Magnetic moments of Ba2ErNi4O8 (Cmmm)

The starting structure is that of Ba2DyCu4O8 (Cmmm), with Dy replaced by Er, and Cu replaced by Ni.

Method
VASP relaxed the atoms and the lattice in PBE+U, with PBE PAW potentials (O, Ni_pv, Ba_sv_GW, Er_3), a 520 eV cutoff, Gaussian smearing of 0.05 eV, U = 6.2 eV on Ni d and 6×6×6 k-points along the computed cell's own vectors. r2SCAN was run once at that geometry, with no U, from the same starting spins. The spins are collinear and spin–orbit coupling is left out, so no moment has an orbital part. An atom's moment is the part within a sphere round it, so the atoms' moments needn't add up to the cell's. In a test, such moments on V to Ni lay typically 0.2 to 0.4 μB from measured ordered moments. In a test, a search of spin orders like the one below ended with antiparallel spins for three in four known antiferromagnets, and with parallel ones for seven in eight ferromagnets.

Computing times, on virtual CPUs of a shared Intel Xeon server
Method | k-points | Work | Runs | Total CPU time
PBE+U (VASP) | 6×6×6 | 1 cell of 15 atoms, relaxed | 13 | 28 h
r2SCAN (VASP) | 6×6×6 | 1 cell of 15 atoms, fixed geometry | 1 | 8.6 h
A total includes any relaxation, mostly from another method's geometry, and further runs for band edges, spin states, other properties or references, whose cells and meshes can differ.

The 4f electrons of Er are frozen in the core, as in Er³⁺, so no computed moment includes theirs. By Hund's rules the free ion has 9 μB, from spin and orbit together, and a crystal's field can lower that. In a metal, r2SCAN tends to overstate moments. The PBE+U formation energy is against the pure elements, each relaxed by the same method but with no U on Ni. It includes the fitted corrections of Wang et al. (2021) that the Materials Project uses: −0.687 eV for each O and −2.541 eV for each Ni. In a test on known compounds, such values lay typically 0.05 eV per atom from measured enthalpies, and over 0.18 in one case of ten. It doesn't show whether the crystal is stable against other compounds.

Structure
The crystal is orthorhombic, Cmmm (No. 65), with a = 3.975 Å, b = 26.846 Å, c = 3.880 Å. These and the sites are of the conventional cell, and the computed one has 15 atoms.

Element | Site | Position | Spin moment in PBE+U, without the 4f electrons of Er (μB) | Spin moment in r2SCAN, without the 4f electrons of Er (μB)
O | 4i | 0, 0.2825, 0 | 0.02 | 0.14
O | 4i | 0, 0.4476, 0 | 0.00 | 0.05
O | 4j | 0, 0.0519, 1/2 | 0.00 | 0.06
O | 4i | 0, 0.1425, 0 | 0.06 | 0.16
Ni | 4i | 0, 0.0662, 0 | 1.70 | 1.49
Ni | 4i | 0, 0.2122, 0 | 1.66 | 1.38
Ba | 4j | 0, 0.3659, 1/2 | 0.00 | 0.00
Er | 2c | 0, 1/2, 1/2 | 0.01 | −0.01

Results
Property | Method and value
Net spin moment of the 15-atom cell, without the 4f electrons of Er | PBE+U gives 7.00 μB, r2SCAN gives 6.67 μB
Formation energy | PBE+U gives −2.075 eV/atom
Volume | PBE+U gives 13.80 Å³ per atom

In PBE+U the state given has parallel spins, and no gap or one of under 0.1 eV. Its spins started with sizes of 3 μB on Ni. The crystal was first relaxed from a start with parallel spins, and two other patterns of signs were then tried at that geometry. The first state is the one given. The nearest other had antiparallel spins that cancel, and lay within 1 meV per atom of Ni of it, above or below. So small a difference leaves the true order open. The relaxation kept the symmetry of the atoms and their starting spins. Any distortions of under 0.02 Å were then averaged out.